Computed properties of RuCoPtSi6 (Cmcm)

RuCoPtSi6 was modelled from RuCoNiSi6 (I4mm; itself made from CoSi2 by substitution) by replacing Ni by Pd, then replacing Pd by Pt, then rearranging the Pt and Ru atoms into a pattern of space group Cmcm.

How was it computed?
We optimised the atoms and lattice with plane-wave PBE in VASP, keeping the symmetry. For comparison we relaxed it with the machine-learned potential MACE-MPA-0.

Computing times, on virtual CPUs of a shared server
Method | k-points | One run
PBE (VASP) | 6×6×6 | 2.4 min on 8 CPUs
MACE-MPA-0 | n/a | under 1 s on 1 CPU
One run is the wall time to compute the 18-atom cell from scratch, at fixed geometry with those k-points, plus any analysis of its bands, orbitals and charges, which differs between methods.

The density of states is a broadened average over interpolated bands, and can be 20% or more from the value at the Fermi level itself. The properties listed below are for a state with no moment on Co. The k-mesh alone can make changes of about 3% in the density of states, so its trend here is hardly resolved.

What does the calculation predict?
Method | Formation energy (eV/atom) | Volume per atom (Å³) | Bulk modulus (GPa) | Density of states within 0.4 eV of E_F (states/eV per atom)
PBE | −0.403 | 14.72 | n/a | 0.37
MACE-MPA-0 | −0.413 | 14.80 | 149 | n/a

It has no band gap in PBE, and the states at the Fermi level are mainly Ru d, Si p and Co d.

What is known of its stability?
At 0 K, MACE-MPA-0 finds no imaginary vibration in a supercell of 72 atoms.

Where are the atoms?
The crystal is orthorhombic (Cmcm). Its primitive cell in extended XYZ format, in Å:
18
Lattice="0 0 -5.5015 -5.4589 0 0 0 8.8243 -2.7507" pbc="T T T"
Si -1.365 4.346 -6.817
Si -4.094 4.346 -4.186
Si -1.381 1.242 -1.352
Si -4.078 1.242 -4.149
Si -1.348 7.45 -4.149
Si -4.111 7.45 -6.854
Si -1.365 4.346 -4.186
Si -4.094 4.346 -6.817
Si -1.381 1.242 -4.149
Si -4.078 1.242 -1.352
Si -1.348 7.45 -6.854
Si -4.111 7.45 -4.149
Co 0 8.746 -2.751
Co -2.729 8.771 -5.501
Pt -2.729 5.887 -2.751
Pt 0 2.805 -2.751
Ru 0 5.906 -5.501
Ru -2.729 2.786 -5.501